Relaxed structures: Ir2Rh

Films of Ir2Rh with (001) faces were cut to different thicknesses. Each has the bulk's composition, and bare surfaces. The in-plane lattice was held at the bulk's, and all atoms relaxed.

Ir2Rh (I41/amd), relaxed in r2SCAN:
{"group": "I4_1/amd", "origin": 2, "cell": {"a": 3.829, "c": 22.963}, "sites": [["Ir", "8e", 0, 0.25, 0.1254], ["Ir", "8e", 0, 0.25, 0.7918], ["Rh", "8e", 0, 0.25, 0.2924]]}

Ir2Rh (I41/amd), relaxed in PBEsol:
{"group": "I4_1/amd", "origin": 2, "cell": {"a": 3.813, "c": 22.868}, "sites": [["Ir", "8e", 0, 0.25, 0.1254], ["Ir", "8e", 0, 0.25, 0.7917], ["Rh", "8e", 0, 0.25, 0.2924]]}

The (001) surface of Ir2Rh (I41/amd), 5.7 Å film, relaxed in r2SCAN:
6
Lattice="3.8294 0 0 0 3.8294 0 0 0 16.8094" pbc="T T F"
Ir 1.915 0 6.603
Rh 0 1.915 6.561
Ir 0 0 8.405
Ir 1.915 1.915 8.405
Ir 1.915 0 10.206
Rh 0 1.915 10.249

The (001) surface of Ir2Rh (I41/amd), 5.7 Å film, relaxed in PBEsol:
6
Lattice="3.8133 0 0 0 3.8133 0 0 0 16.8094" pbc="T T F"
Ir 1.907 0 6.604
Rh 0 1.907 6.57
Ir 0 0 8.405
Ir 1.907 1.907 8.405
Ir 1.907 0 10.206
Rh 0 1.907 10.239

The (001) surface of Ir2Rh (I41/amd), 11.4 Å film, relaxed in r2SCAN:
12
Lattice="3.8294 0 0 0 3.8294 0 0 0 22.5265" pbc="T T F"
Ir 1.915 0 6.583
Rh 0 1.915 6.551
Ir 0 0 8.374
Ir 1.915 1.915 8.384
Ir 1.915 0 10.3
Rh 0 1.915 10.289
Ir 0 0 12.226
Rh 1.915 1.915 12.237
Ir 0 1.915 14.142
Ir 1.915 0 14.153
Ir 0 0 15.943
Rh 1.915 1.915 15.975

The (001) surface of Ir2Rh (I41/amd), 11.4 Å film, relaxed in PBEsol:
12
Lattice="3.8133 0 0 0 3.8133 0 0 0 22.5265" pbc="T T F"
Ir 1.907 0 6.598
Rh 0 1.907 6.571
Ir 0 0 8.387
Ir 1.907 1.907 8.395
Ir 1.907 0 10.305
Rh 0 1.907 10.294
Ir 0 0 12.222
Rh 1.907 1.907 12.233
Ir 1.907 0 14.139
Ir 0 1.907 14.131
Ir 0 0 15.929
Rh 1.907 1.907 15.955

The (001) surface of Ir2Rh (I41/amd), 17.2 Å film, relaxed in r2SCAN:
18
Lattice="3.8294 0 0 0 3.8294 0 0 0 28.2436" pbc="T T F"
Rh 0 1.915 6.536
Ir 1.915 0 6.572
Ir 0 0 8.359
Ir 1.915 1.915 8.367
Ir 1.915 0 10.287
Rh 0 1.915 10.277
Ir 0 0 12.212
Rh 1.915 1.915 12.234
Ir 1.915 0 14.133
Ir 0 1.915 14.111
Ir 0 0 16.032
Rh 1.915 1.915 16.009
Rh 1.915 0 17.966
Ir 0 1.915 17.957
Ir 0 0 19.885
Ir 1.915 1.915 19.877
Rh 1.915 0 21.707
Ir 0 1.915 21.671

The (001) surface of Ir2Rh (I41/amd), 17.2 Å film, relaxed in PBEsol:
18
Lattice="3.8133 0 0 0 3.8133 0 0 0 28.2436" pbc="T T F"
Ir 1.907 0 6.597
Rh 0 1.907 6.568
Ir 0 0 8.384
Ir 1.907 1.907 8.391
Ir 1.907 0 10.303
Rh 0 1.907 10.294
Ir 0 0 12.219
Rh 1.907 1.907 12.24
Ir 1.907 0 14.132
Ir 0 1.907 14.111
Ir 0 0 16.024
Rh 1.907 1.907 16.004
Rh 1.907 0 17.95
Ir 0 1.907 17.94
Ir 0 0 19.86
Ir 1.907 1.907 19.853
Ir 0 1.907 21.646
Rh 1.907 0 21.675

The (001) surface of Ir2Rh (I41/amd), 22.9 Å film, relaxed in r2SCAN:
24
Lattice="3.8294 0 0 0 3.8294 0 0 0 33.9607" pbc="T T F"
Rh 0 1.915 6.52
Ir 1.915 0 6.558
Ir 0 0 8.342
Ir 1.915 1.915 8.354
Ir 1.915 0 10.273
Rh 0 1.915 10.266
Ir 0 0 12.198
Rh 1.915 1.915 12.218
Ir 1.915 0 14.117
Ir 0 1.915 14.099
Ir 0 0 16.018
Rh 1.915 1.915 16.001
Ir 0 1.915 17.943
Rh 1.915 0 17.959
Ir 1.915 1.915 19.844
Ir 0 0 19.862
Rh 1.915 0 21.742
Ir 0 1.915 21.762
Rh 0 0 23.695
Ir 1.915 1.915 23.688
Ir 1.915 0 25.607
Ir 0 1.915 25.619
Rh 0 0 27.441
Ir 1.915 1.915 27.403

The (001) surface of Ir2Rh (I41/amd), 22.9 Å film, relaxed in PBEsol:
24
Lattice="3.8133 0 0 0 3.8133 0 0 0 33.9607" pbc="T T F"
Ir 1.907 0 6.594
Rh 0 1.907 6.563
Ir 0 0 8.378
Ir 1.907 1.907 8.389
Ir 1.907 0 10.301
Rh 0 1.907 10.294
Ir 0 0 12.216
Rh 1.907 1.907 12.235
Ir 1.907 0 14.128
Ir 0 1.907 14.111
Ir 0 0 16.023
Rh 1.907 1.907 16.008
Ir 0 1.907 17.938
Rh 1.907 0 17.953
Ir 0 0 19.85
Ir 1.907 1.907 19.832
Rh 1.907 0 21.725
Ir 0 1.907 21.744
Rh 0 0 23.667
Ir 1.907 1.907 23.66
Ir 1.907 0 25.572
Ir 0 1.907 25.582
Rh 0 0 27.397
Ir 1.907 1.907 27.367
